Relaxed structures: MgCd3S3Se

Hydrostatic pressure was applied to MgCd3S3Se. The atoms and the lattice relaxed at each pressure.

MgCd3S3Se (P3m1), relaxed in LDA (our DFT code):
{"group": "P3m1", "cell": {"a": 4.093, "c": 13.322}, "sites": [["Cd", "1b", "1/3", "2/3", 0.003], ["Cd", "1c", "2/3", "1/3", 0.2517], ["Cd", "1c", "2/3", "1/3", 0.756], ["Mg", "1b", "1/3", "2/3", 0.4894], ["S", "1b", "1/3", "2/3", 0.1908], ["S", "1c", "2/3", "1/3", 0.4393], ["S", "1c", "2/3", "1/3", 0.9429], ["Se", "1b", "1/3", "2/3", 0.681]]}

MgCd3S3Se (P3m1), relaxed in SCAN (VASP):
{"group": "P3m1", "cell": {"a": 4.156, "c": 13.576}, "sites": [["Cd", "1b", "1/3", "2/3", 0.0037], ["Cd", "1c", "2/3", "1/3", 0.2528], ["Cd", "1c", "2/3", "1/3", 0.7552], ["Mg", "1b", "1/3", "2/3", 0.4897], ["S", "1b", "1/3", "2/3", 0.1909], ["S", "1c", "2/3", "1/3", 0.4402], ["S", "1c", "2/3", "1/3", 0.9421], ["Se", "1b", "1/3", "2/3", 0.6793]]}

MgCd3S3Se (P3m1), relaxed in HSE03 (our DFT code):
{"group": "P3m1", "cell": {"a": 4.18, "c": 13.597}, "sites": [["Cd", "1b", "1/3", "2/3", 0.003], ["Cd", "1c", "2/3", "1/3", 0.2524], ["Cd", "1c", "2/3", "1/3", 0.7547], ["Mg", "1b", "1/3", "2/3", 0.4898], ["S", "1b", "1/3", "2/3", 0.1912], ["S", "1c", "2/3", "1/3", 0.4404], ["S", "1c", "2/3", "1/3", 0.9423], ["Se", "1b", "1/3", "2/3", 0.6802]]}

MgCd3S3Se (P3m1), relaxed in optB88-vdW (SIESTA):
{"group": "P3m1", "cell": {"a": 4.204, "c": 13.724}, "sites": [["Cd", "1b", "1/3", "2/3", 0.0033], ["Cd", "1c", "2/3", "1/3", 0.2529], ["Cd", "1c", "2/3", "1/3", 0.7553], ["Mg", "1b", "1/3", "2/3", 0.4895], ["S", "1b", "1/3", "2/3", 0.191], ["S", "1c", "2/3", "1/3", 0.4406], ["S", "1c", "2/3", "1/3", 0.9422], ["Se", "1b", "1/3", "2/3", 0.6792]]}

MgCd3S3Se (P3m1), at 1 GPa, relaxed in HSE06 (our DFT code):
{"group": "P3m1", "cell": {"a": 4.153, "c": 13.509}, "sites": [["Cd", "1b", "1/3", "2/3", 0.003], ["Cd", "1c", "2/3", "1/3", 0.2525], ["Cd", "1c", "2/3", "1/3", 0.7547], ["Mg", "1b", "1/3", "2/3", 0.4896], ["S", "1b", "1/3", "2/3", 0.1913], ["S", "1c", "2/3", "1/3", 0.4406], ["S", "1c", "2/3", "1/3", 0.9423], ["Se", "1b", "1/3", "2/3", 0.6799]]}

MgCd3S3Se (P3m1), at 1 GPa, relaxed in PBEsol (VASP):
{"group": "P3m1", "cell": {"a": 4.123, "c": 13.403}, "sites": [["Cd", "1b", "1/3", "2/3", 0.003], ["Cd", "1c", "2/3", "1/3", 0.2522], ["Cd", "1c", "2/3", "1/3", 0.7555], ["Mg", "1b", "1/3", "2/3", 0.4889], ["S", "1b", "1/3", "2/3", 0.1912], ["S", "1c", "2/3", "1/3", 0.4402], ["S", "1c", "2/3", "1/3", 0.9428], ["Se", "1b", "1/3", "2/3", 0.6801]]}

MgCd3S3Se (P3m1), at 1 GPa, relaxed in LDA (our DFT code):
{"group": "P3m1", "cell": {"a": 4.072, "c": 13.254}, "sites": [["Cd", "1b", "1/3", "2/3", 0.0031], ["Cd", "1c", "2/3", "1/3", 0.2519], ["Cd", "1c", "2/3", "1/3", 0.7559], ["Mg", "1b", "1/3", "2/3", 0.4892], ["S", "1b", "1/3", "2/3", 0.1909], ["S", "1c", "2/3", "1/3", 0.4396], ["S", "1c", "2/3", "1/3", 0.9429], ["Se", "1b", "1/3", "2/3", 0.6805]]}

MgCd3S3Se (P3m1), at 1 GPa, relaxed in SCAN (VASP):
{"group": "P3m1", "cell": {"a": 4.137, "c": 13.486}, "sites": [["Cd", "1b", "1/3", "2/3", 0.0027], ["Cd", "1c", "2/3", "1/3", 0.2527], ["Cd", "1c", "2/3", "1/3", 0.7548], ["Mg", "1b", "1/3", "2/3", 0.4899], ["S", "1b", "1/3", "2/3", 0.1909], ["S", "1c", "2/3", "1/3", 0.4412], ["S", "1c", "2/3", "1/3", 0.9421], ["Se", "1b", "1/3", "2/3", 0.6796]]}

MgCd3S3Se (P3m1), at 1 GPa, relaxed in HSE03 (our DFT code):
{"group": "P3m1", "cell": {"a": 4.156, "c": 13.52}, "sites": [["Cd", "1b", "1/3", "2/3", 0.003], ["Cd", "1c", "2/3", "1/3", 0.2526], ["Cd", "1c", "2/3", "1/3", 0.7547], ["Mg", "1b", "1/3", "2/3", 0.4896], ["S", "1b", "1/3", "2/3", 0.1913], ["S", "1c", "2/3", "1/3", 0.4406], ["S", "1c", "2/3", "1/3", 0.9423], ["Se", "1b", "1/3", "2/3", 0.6798]]}

MgCd3S3Se (P3m1), at 2 GPa, relaxed in HSE06 (our DFT code):
{"group": "P3m1", "cell": {"a": 4.131, "c": 13.437}, "sites": [["Cd", "1b", "1/3", "2/3", 0.0031], ["Cd", "1c", "2/3", "1/3", 0.2527], ["Cd", "1c", "2/3", "1/3", 0.7547], ["Mg", "1b", "1/3", "2/3", 0.4894], ["S", "1b", "1/3", "2/3", 0.1914], ["S", "1c", "2/3", "1/3", 0.4409], ["S", "1c", "2/3", "1/3", 0.9423], ["Se", "1b", "1/3", "2/3", 0.6795]]}

MgCd3S3Se (P3m1), at 2 GPa, relaxed in PBEsol (VASP):
{"group": "P3m1", "cell": {"a": 4.102, "c": 13.332}, "sites": [["Cd", "1b", "1/3", "2/3", 0.0031], ["Cd", "1c", "2/3", "1/3", 0.2525], ["Cd", "1c", "2/3", "1/3", 0.7555], ["Mg", "1b", "1/3", "2/3", 0.4886], ["S", "1b", "1/3", "2/3", 0.1913], ["S", "1c", "2/3", "1/3", 0.4406], ["S", "1c", "2/3", "1/3", 0.9428], ["Se", "1b", "1/3", "2/3", 0.6796]]}

MgCd3S3Se (P3m1), at 2 GPa, relaxed in r2SCAN (our DFT code):
{"group": "P3m1", "cell": {"a": 4.125, "c": 13.438}, "sites": [["Cd", "1b", "1/3", "2/3", 0.0032], ["Cd", "1c", "2/3", "1/3", 0.2528], ["Cd", "1c", "2/3", "1/3", 0.7551], ["Mg", "1b", "1/3", "2/3", 0.4894], ["S", "1b", "1/3", "2/3", 0.1912], ["S", "1c", "2/3", "1/3", 0.4408], ["S", "1c", "2/3", "1/3", 0.9423], ["Se", "1b", "1/3", "2/3", 0.6793]]}

MgCd3S3Se (P3m1), at 2 GPa, relaxed in LDA (our DFT code):
{"group": "P3m1", "cell": {"a": 4.052, "c": 13.191}, "sites": [["Cd", "1b", "1/3", "2/3", 0.0031], ["Cd", "1c", "2/3", "1/3", 0.2521], ["Cd", "1c", "2/3", "1/3", 0.7559], ["Mg", "1b", "1/3", "2/3", 0.489], ["S", "1b", "1/3", "2/3", 0.191], ["S", "1c", "2/3", "1/3", 0.44], ["S", "1c", "2/3", "1/3", 0.9428], ["Se", "1b", "1/3", "2/3", 0.6801]]}

MgCd3S3Se (P3m1), at 2 GPa, relaxed in SCAN (VASP):
{"group": "P3m1", "cell": {"a": 4.115, "c": 13.421}, "sites": [["Cd", "1b", "1/3", "2/3", 0.0027], ["Cd", "1c", "2/3", "1/3", 0.2528], ["Cd", "1c", "2/3", "1/3", 0.7552], ["Mg", "1b", "1/3", "2/3", 0.4897], ["S", "1b", "1/3", "2/3", 0.1909], ["S", "1c", "2/3", "1/3", 0.4413], ["S", "1c", "2/3", "1/3", 0.9422], ["Se", "1b", "1/3", "2/3", 0.6792]]}

MgCd3S3Se (P3m1), at 2 GPa, relaxed in HSE03 (our DFT code):
{"group": "P3m1", "cell": {"a": 4.133, "c": 13.448}, "sites": [["Cd", "1b", "1/3", "2/3", 0.0031], ["Cd", "1c", "2/3", "1/3", 0.2528], ["Cd", "1c", "2/3", "1/3", 0.7547], ["Mg", "1b", "1/3", "2/3", 0.4894], ["S", "1b", "1/3", "2/3", 0.1914], ["S", "1c", "2/3", "1/3", 0.4409], ["S", "1c", "2/3", "1/3", 0.9423], ["Se", "1b", "1/3", "2/3", 0.6794]]}

MgCd3S3Se (P3m1), at 3 GPa, relaxed in HSE06 (our DFT code):
{"group": "P3m1", "cell": {"a": 4.11, "c": 13.371}, "sites": [["Cd", "1b", "1/3", "2/3", 0.0031], ["Cd", "1c", "2/3", "1/3", 0.2529], ["Cd", "1c", "2/3", "1/3", 0.7548], ["Mg", "1b", "1/3", "2/3", 0.4892], ["S", "1b", "1/3", "2/3", 0.1915], ["S", "1c", "2/3", "1/3", 0.4411], ["S", "1c", "2/3", "1/3", 0.9423], ["Se", "1b", "1/3", "2/3", 0.6791]]}

MgCd3S3Se (P3m1), at 3 GPa, relaxed in PBEsol (VASP):
{"group": "P3m1", "cell": {"a": 4.082, "c": 13.267}, "sites": [["Cd", "1b", "1/3", "2/3", 0.0031], ["Cd", "1c", "2/3", "1/3", 0.2527], ["Cd", "1c", "2/3", "1/3", 0.7555], ["Mg", "1b", "1/3", "2/3", 0.4884], ["S", "1b", "1/3", "2/3", 0.1914], ["S", "1c", "2/3", "1/3", 0.4409], ["S", "1c", "2/3", "1/3", 0.9428], ["Se", "1b", "1/3", "2/3", 0.6792]]}

MgCd3S3Se (P3m1), at 3 GPa, relaxed in r2SCAN (our DFT code):
{"group": "P3m1", "cell": {"a": 4.104, "c": 13.374}, "sites": [["Cd", "1b", "1/3", "2/3", 0.0032], ["Cd", "1c", "2/3", "1/3", 0.253], ["Cd", "1c", "2/3", "1/3", 0.7551], ["Mg", "1b", "1/3", "2/3", 0.4892], ["S", "1b", "1/3", "2/3", 0.1912], ["S", "1c", "2/3", "1/3", 0.4411], ["S", "1c", "2/3", "1/3", 0.9423], ["Se", "1b", "1/3", "2/3", 0.6789]]}

MgCd3S3Se (P3m1), at 3 GPa, relaxed in LDA (our DFT code):
{"group": "P3m1", "cell": {"a": 4.034, "c": 13.131}, "sites": [["Cd", "1b", "1/3", "2/3", 0.0032], ["Cd", "1c", "2/3", "1/3", 0.2524], ["Cd", "1c", "2/3", "1/3", 0.7559], ["Mg", "1b", "1/3", "2/3", 0.4888], ["S", "1b", "1/3", "2/3", 0.1911], ["S", "1c", "2/3", "1/3", 0.4402], ["S", "1c", "2/3", "1/3", 0.9428], ["Se", "1b", "1/3", "2/3", 0.6797]]}

MgCd3S3Se (P3m1), at 3 GPa, relaxed in SCAN (VASP):
{"group": "P3m1", "cell": {"a": 4.093, "c": 13.375}, "sites": [["Cd", "1b", "1/3", "2/3", 0.0028], ["Cd", "1c", "2/3", "1/3", 0.2528], ["Cd", "1c", "2/3", "1/3", 0.7561], ["Mg", "1b", "1/3", "2/3", 0.4895], ["S", "1b", "1/3", "2/3", 0.1906], ["S", "1c", "2/3", "1/3", 0.4411], ["S", "1c", "2/3", "1/3", 0.9423], ["Se", "1b", "1/3", "2/3", 0.6788]]}

MgCd3S3Se (P3m1), at 3 GPa, relaxed in HSE03 (our DFT code):
{"group": "P3m1", "cell": {"a": 4.112, "c": 13.381}, "sites": [["Cd", "1b", "1/3", "2/3", 0.0031], ["Cd", "1c", "2/3", "1/3", 0.253], ["Cd", "1c", "2/3", "1/3", 0.7548], ["Mg", "1b", "1/3", "2/3", 0.4891], ["S", "1b", "1/3", "2/3", 0.1915], ["S", "1c", "2/3", "1/3", 0.4411], ["S", "1c", "2/3", "1/3", 0.9423], ["Se", "1b", "1/3", "2/3", 0.6791]]}

MgCd3S3Se (P3m1), at 4 GPa, relaxed in HSE06 (our DFT code):
{"group": "P3m1", "cell": {"a": 4.091, "c": 13.309}, "sites": [["Cd", "1b", "1/3", "2/3", 0.0032], ["Cd", "1c", "2/3", "1/3", 0.2531], ["Cd", "1c", "2/3", "1/3", 0.7548], ["Mg", "1b", "1/3", "2/3", 0.4889], ["S", "1b", "1/3", "2/3", 0.1915], ["S", "1c", "2/3", "1/3", 0.4414], ["S", "1c", "2/3", "1/3", 0.9423], ["Se", "1b", "1/3", "2/3", 0.6787]]}

MgCd3S3Se (P3m1), at 4 GPa, relaxed in PBEsol (VASP):
{"group": "P3m1", "cell": {"a": 4.063, "c": 13.206}, "sites": [["Cd", "1b", "1/3", "2/3", 0.0032], ["Cd", "1c", "2/3", "1/3", 0.253], ["Cd", "1c", "2/3", "1/3", 0.7554], ["Mg", "1b", "1/3", "2/3", 0.4881], ["S", "1b", "1/3", "2/3", 0.1915], ["S", "1c", "2/3", "1/3", 0.4412], ["S", "1c", "2/3", "1/3", 0.9428], ["Se", "1b", "1/3", "2/3", 0.6788]]}

MgCd3S3Se (P3m1), at 4 GPa, relaxed in r2SCAN (our DFT code):
{"group": "P3m1", "cell": {"a": 4.084, "c": 13.315}, "sites": [["Cd", "1b", "1/3", "2/3", 0.0033], ["Cd", "1c", "2/3", "1/3", 0.2532], ["Cd", "1c", "2/3", "1/3", 0.7551], ["Mg", "1b", "1/3", "2/3", 0.489], ["S", "1b", "1/3", "2/3", 0.1913], ["S", "1c", "2/3", "1/3", 0.4413], ["S", "1c", "2/3", "1/3", 0.9423], ["Se", "1b", "1/3", "2/3", 0.6785]]}

MgCd3S3Se (P3m1), at 4 GPa, relaxed in LDA (our DFT code):
{"group": "P3m1", "cell": {"a": 4.016, "c": 13.076}, "sites": [["Cd", "1b", "1/3", "2/3", 0.0032], ["Cd", "1c", "2/3", "1/3", 0.2526], ["Cd", "1c", "2/3", "1/3", 0.7559], ["Mg", "1b", "1/3", "2/3", 0.4885], ["S", "1b", "1/3", "2/3", 0.1911], ["S", "1c", "2/3", "1/3", 0.4405], ["S", "1c", "2/3", "1/3", 0.9428], ["Se", "1b", "1/3", "2/3", 0.6793]]}

MgCd3S3Se (P3m1), at 4 GPa, relaxed in SCAN (VASP):
{"group": "P3m1", "cell": {"a": 4.075, "c": 13.31}, "sites": [["Cd", "1b", "1/3", "2/3", 0.003], ["Cd", "1c", "2/3", "1/3", 0.2533], ["Cd", "1c", "2/3", "1/3", 0.7557], ["Mg", "1b", "1/3", "2/3", 0.4892], ["S", "1b", "1/3", "2/3", 0.1909], ["S", "1c", "2/3", "1/3", 0.4415], ["S", "1c", "2/3", "1/3", 0.9422], ["Se", "1b", "1/3", "2/3", 0.6783]]}

MgCd3S3Se (P3m1), at 4 GPa, relaxed in HSE03 (our DFT code):
{"group": "P3m1", "cell": {"a": 4.093, "c": 13.318}, "sites": [["Cd", "1b", "1/3", "2/3", 0.0032], ["Cd", "1c", "2/3", "1/3", 0.2532], ["Cd", "1c", "2/3", "1/3", 0.7548], ["Mg", "1b", "1/3", "2/3", 0.4889], ["S", "1b", "1/3", "2/3", 0.1915], ["S", "1c", "2/3", "1/3", 0.4414], ["S", "1c", "2/3", "1/3", 0.9423], ["Se", "1b", "1/3", "2/3", 0.6787]]}

MgCd3S3Se (P3m1), at 4 GPa, relaxed in optB88-vdW (SIESTA):
{"group": "P3m1", "cell": {"a": 4.114, "c": 13.436}, "sites": [["Cd", "1b", "1/3", "2/3", 0.0037], ["Cd", "1c", "2/3", "1/3", 0.2539], ["Cd", "1c", "2/3", "1/3", 0.7553], ["Mg", "1b", "1/3", "2/3", 0.4883], ["S", "1b", "1/3", "2/3", 0.1914], ["S", "1c", "2/3", "1/3", 0.4417], ["S", "1c", "2/3", "1/3", 0.9423], ["Se", "1b", "1/3", "2/3", 0.6775]]}
